Monoclinic ScYAlN3 from first principles

This crystal was modelled from ScInAlN3 (Cc; itself made from In2AlN3 by substitution) by replacing In by Y.

We optimised the atoms and lattice with plane-wave PBE, keeping the symmetry. We then ran the hybrid HSE06 on the result. For comparison we relaxed it with the machine-learned potential PET-OMAD-S.

Computing times, on virtual CPUs of a shared Intel Xeon (Granite Rapids) server
Method | k-points | One run
PBE | 5×5×5 | 89 s on 1 CPU
r2SCAN | 5×5×5 | 70 s on 1 CPU
HSE06 | 3×3×3 | 3.4 min on 1 CPU
PET-OMAD-S | n/a | under 1 s on 1 CPU
One run is the wall time to compute the 12-atom cell from scratch, at fixed geometry with those k-points, plus any analysis of its bands, orbitals and charges, which differs between methods.

The crystal is monoclinic (Cc). Its primitive cell in POSCAR format:
ScYAlN3
1.0
-5.3982 3.0562 0.0012
-5.3982 -3.0562 0.0012
-0.0004 0 5.0567
N Al Sc Y
6 2 2 2
Direct
0.3516 0.9623 0.0755
0.0205 0.688 0.1121
0.688 0.0205 0.6121
0.9623 0.3516 0.5755
0.6202 0.3578 0.1438
0.3578 0.6202 0.6438
0.6559 0.3363 0.5175
0.3363 0.6559 0.0175
0.013 0.6696 0.5334
0.6696 0.013 0.0334
0.3474 0.9774 0.5458
0.9774 0.3474 0.0458

Y has 5 N at 2.24 to 2.68 Å; Sc has 4 N at 2.08 to 2.16 Å; Al has 4 N at 1.89 to 1.97 Å.

Property | Method and value
Band gap (eV) | PBE gives 2.32, HSE06 gives 3.41
Formation energy (eV/atom) | PBE gives −1.491, PET-OMAD-S gives −1.635
Volume per atom (Å³) | PBE gives 13.90, PET-OMAD-S gives 13.51
Bulk modulus (GPa) | PBE gives 141, PET-OMAD-S gives 145
Shear modulus (GPa) | PBE gives 53, PET-OMAD-S gives 51

In PBE the gap is nearly direct; the valence edge is mainly N p; the conduction edge is mainly Y d and Sc d.

At 0 K, PBE finds no imaginary vibration at the zone centre.